Relaxed structures: YNbSe4

Sheets with different numbers of (100) layers were taken from layered YNbSe4, stacked as in the bulk. Indices refer to the conventional cell of the ordered crystal (P2/m). On the hexagonal axes of the simpler crystal in which Y and Nb aren't told apart, (100) is of the type {0001}. Each sheet stands free in vacuum, and its atoms and in-plane lattice relaxed.

A sheet of YNbSe4 (P2/m), 1 layer, unstable to distortion according to a learned potential, relaxed in PBE+D3(BJ) (GPAW):
6
Lattice="6.6712 0 0 0 3.6856 0 0 0 16.2239" pbc="T T F"
Se 2.335 0 6.534
Se 5.34 1.843 6.484
Y 0 0 8.112
Nb 3.336 1.843 8.112
Se 4.336 0 9.69
Se 1.331 1.843 9.74

A sheet of YNbSe4 (P2/m), 2 layers, relaxed in PBE+D3(BJ) (GPAW):
12
Lattice="6.663 0 0 0 3.6889 0 0 0 22.104" pbc="T T F"
Se 2.332 0 6.503
Se 5.332 1.844 6.462
Y 6.66 0 8.07
Nb 3.322 1.844 8.097
Se 4.325 0 9.654
Se 1.323 1.844 9.707
Se 2.446 0 12.45
Se 5.448 1.844 12.397
Y 0.111 0 14.034
Nb 3.449 1.844 14.007
Se 4.439 0 15.601
Se 1.439 1.844 15.642

A sheet of YNbSe4 (P2/m), 3 layers, relaxed in PBE+D3(BJ) (GPAW):
18
Lattice="6.6628 0 0 0 3.6889 0 0 0 27.984" pbc="T T F"
Se 2.32 0 6.496
Se 5.321 1.844 6.459
Y 6.65 0 8.064
Nb 3.309 1.844 8.092
Se 4.313 0 9.649
Se 1.313 1.844 9.702
Se 2.44 0 12.421
Se 5.444 1.844 12.374
Y 0.108 0 13.992
Nb 3.44 1.844 13.992
Se 4.439 0 15.563
Se 1.435 1.844 15.61
Se 2.566 0 18.335
Se 5.567 1.844 18.282
Y 0.229 0 19.92
Nb 3.571 1.844 19.892
Se 4.559 0 21.488
Se 1.558 1.844 21.525
